Computed properties of SrZnGa (P63/mmc)

The starting structure is a calculated one from the Alexandria database (agm002193497).

Our DFT code relaxed the cell in r2SCAN, with our DFT code's soft PAW datasets, plane waves to 500 eV, Gaussian smearing of 0.1 eV. A copy was also relaxed with the hybrid HSE06 (our DFT code).

Computing times, on virtual CPUs of a shared AMD EPYC server
Method | k-points | One run
r2SCAN (our DFT code) | 10×10×5 | 43 s on 1 CPU
MS2 (VASP) | 10×10×5 | not given
HSEsol (our DFT code) | 8×8×4 | 82 s on 4 CPUs
HSE06 (our DFT code) | 8×8×4 | 85 s on 4 CPUs
One run is the wall time to compute the 6-atom cell from scratch, at fixed geometry with those k-points, plus any analysis of its bands, orbitals and charges, which differs between methods.

The plasma energy is the unscreened one, from the bands' slopes on the Fermi surface, which was sampled on a fine grid of its own, and not on the k-mesh. It is not the plasmon's energy, which is shifted by transitions between bands. Among metals that have been measured, Drude fits to optical data mostly come within 10% of such values for simple and noble metals. They are up to about 40% lower for transition metals and their compounds, and lower still for strongly correlated ones. The mean over directions is a root mean square. The product ρλ of resistivity and mean free path follows from the Fermi surface alone, which was sampled on a fine grid of its own, and not on the k-mesh. It assumes one mean free path λ for all electrons, and gives neither ρ nor λ by itself. The smaller it is, the less resistivity a thin film's or wire's surfaces add. As a guide to real films it is rough: among metals that have been measured, fits to resistivity against thickness match it for some, and are larger for most, at times tenfold. The mean over directions is a harmonic one. HSE06 tends to make a metal's bands too wide and its moments too large, so a GGA is often nearer to measurement.

The crystal is hexagonal (P63/mmc). Its primitive cell in JSON:
{"lattice_angstrom": [[4.4908, 0.0, 0.0], [-2.2454, 3.8892, 0.0], [0.0, 0.0, 8.5844]], "species": ["Zn", "Zn", "Ga", "Ga", "Sr", "Sr"], "fractional": [[0.3333, 0.6667, 0.25], [0.6667, 0.3333, 0.75], [0.3333, 0.6667, 0.75], [0.6667, 0.3333, 0.25], [0.0, 0.0, 0.0], [0.0, 0.0, 0.5]]}

Method | Formation energy (eV/atom) | Volume per atom (Å³) | Drude plasma energy (mean over directions), in eV | Resistivity times mean free path, ρλ (mean over directions), in 10⁻¹⁶ Ω m²
r2SCAN | −0.410 | 24.99 | 4.90 | 12.5
HSE06 | −0.354 | 25.09 | n/a | n/a

It has no band gap in r2SCAN. It has none in HSEsol or HSE06 either.

At 0 K, r2SCAN finds no imaginary vibration at the zone centre, though PBEsol in our DFT code finds an imaginary vibration in a supercell of 108 atoms, which may only come from too few k-points.